Relaxed structures: MoP

Biaxial strain was applied to MoP in the (10-10) plane. Positive strain is tensile. The atoms and the rest of the lattice relaxed, so that the only stress is the imposed one.

MoP (P63/mmc), -1.5% biaxial strain in the (10-10) plane, relaxed in PBEsol (VASP):
{"group": "Cmcm", "cell": {"a": 3.156, "b": 5.622, "c": 12.546}, "sites": [["Mo", "4a", 0, 0, 0], ["Mo", "4c", 0, 0.0005, 0.25], ["P", "8f", 0, 0.33, 0.626]]}

MoP (P63/mmc), +1.5% biaxial strain in the (10-10) plane, relaxed in PBEsol (VASP):
{"group": "Cmcm", "cell": {"a": 3.252, "b": 5.48, "c": 12.928}, "sites": [["Mo", "4a", 0, 0, 0], ["Mo", "4c", 0, 0.0004, 0.75], ["P", "8f", 0, 0.3364, 0.626]]}

MoP (P63/mmc), +3% biaxial strain in the (10-10) plane, relaxed in PBEsol (VASP):
{"group": "Cmcm", "cell": {"a": 3.3, "b": 5.417, "c": 13.119}, "sites": [["Mo", "4a", 0, 0, 0], ["Mo", "4c", 0, 0.0007, 0.75], ["P", "8f", 0, 0.3391, 0.626]]}

MoP (P63/mmc), +3% biaxial strain in the (10-10) plane, other dimensions held, relaxed in PBEsol (VASP):
{"group": "Cmcm", "cell": {"a": 3.3, "b": 5.549, "c": 13.119}, "sites": [["Mo", "4a", 0, 0, 0], ["Mo", "4c", 0, 0.0005, 0.75], ["P", "8f", 0, 0.3364, 0.6261]]}
